Computed properties of Ga2NI (P-6m2)

Ga2NI was derived from Ga2NBr (P-6m2; itself made from GaS by substitution) by replacing Br by I.

r2SCAN+rVV10: meta-GGA DFT (our DFT code), gave the structure
rVV10: plane-wave DFT (our DFT code), relaxed for itself

Computing times, on virtual CPUs of a shared Intel Xeon (Granite Rapids) server
Method | k-points | One run
r2SCAN+rVV10 (our DFT code) | 14×14×2 | 3.6 min on 1 CPU
r2SCAN+rVV10 (VASP) | 14×14×2 | not given
rVV10 (our DFT code) | 14×14×2 | 2.1 min on 1 CPU
r2SCAN (our DFT code) | 14×14×2 | 70 s on 1 CPU
HSE03 (our DFT code) | 8×8×1 | 1.8 min on 2 CPUs
One run is the wall time to compute the 8-atom cell from scratch, at fixed geometry with those k-points, plus any analysis of its bands, orbitals and charges, which differs between methods.

A machine-learned potential finds that this structure, once disturbed, distorts and gains at least 182 meV per atom. The density of states is a broadened average over interpolated bands, and can be 20% or more from the value at the Fermi level itself. The formation energy's elemental references include the I2 molecule.

Method | Formation energy (eV/atom) | Volume per atom (Å³) | Density of states at E_F (states/eV per atom)
r2SCAN+rVV10 | −0.023 | 21.41 | 0.15
rVV10 | −0.076 | 22.65 | 0.18

It has no band gap in r2SCAN+rVV10, and the states at the Fermi level are mainly I p.

The crystal is hexagonal (P-6m2). Its primitive cell in JSON:
{"lattice_angstrom": [[3.2678, 0.0, 0.0], [-1.6339, 2.83, 0.0], [0.0, 0.0, 18.5178]], "species": ["N", "N", "Ga", "Ga", "Ga", "Ga", "I", "I"], "fractional": [[0.3333, 0.6667, 0.1042], [0.3333, 0.6667, 0.8958], [0.0, 0.0, 0.1045], [0.3333, 0.6667, 0.5737], [0.3333, 0.6667, 0.4263], [0.0, 0.0, 0.8955], [0.0, 0.0, 0.7088], [0.0, 0.0, 0.2912]]}